Relaxed structures: CuGaO2

In CuGaO2, one Ga atom in 8 was replaced by Ti or Sn. All runs used one cell of 32 atoms, in which the atoms and the lattice relaxed.

Ti substituting for Ga in CuGaO2 (P63/mmc), 1 in 8, spin-polarized, relaxed in PBEsol (VASP):
{"group": "P-3m1", "cell": {"a": 5.977, "c": 11.449}, "sites": [["Cu", "2d", "1/3", "2/3", 0.2502], ["Cu", "6i", 0.1665, 0.333, 0.7496], ["Ga", "1b", 0, 0, 0.5], ["Ga", "3e", 0, 0.5, 0], ["Ga", "3f", 0, 0.5, 0.5], ["O", "2d", "1/3", "2/3", 0.0882], ["O", "2d", "1/3", "2/3", 0.4115], ["O", "6i", 0.1666, 0.3332, 0.5883], ["O", "6i", 0.1681, 0.3362, 0.9111], ["Ti", "1a", 0, 0, 0]]}

Sn substituting for Ga in CuGaO2 (P63/mmc), 1 in 8, relaxed in PBEsol (VASP):
{"group": "P-3m1", "cell": {"a": 6.04, "c": 11.532}, "sites": [["Cu", "2d", "1/3", "2/3", 0.2508], ["Cu", "6i", 0.1746, 0.3491, 0.7462], ["Ga", "1b", 0, 0, 0.5], ["Ga", "3e", 0, 0.5, 0], ["Ga", "3f", 0, 0.5, 0.5], ["O", "2d", "1/3", "2/3", 0.0884], ["O", "2d", "1/3", "2/3", 0.4118], ["O", "6i", 0.167, 0.3341, 0.5863], ["O", "6i", 0.1732, 0.3465, 0.9083], ["Sn", "1a", 0, 0, 0]]}
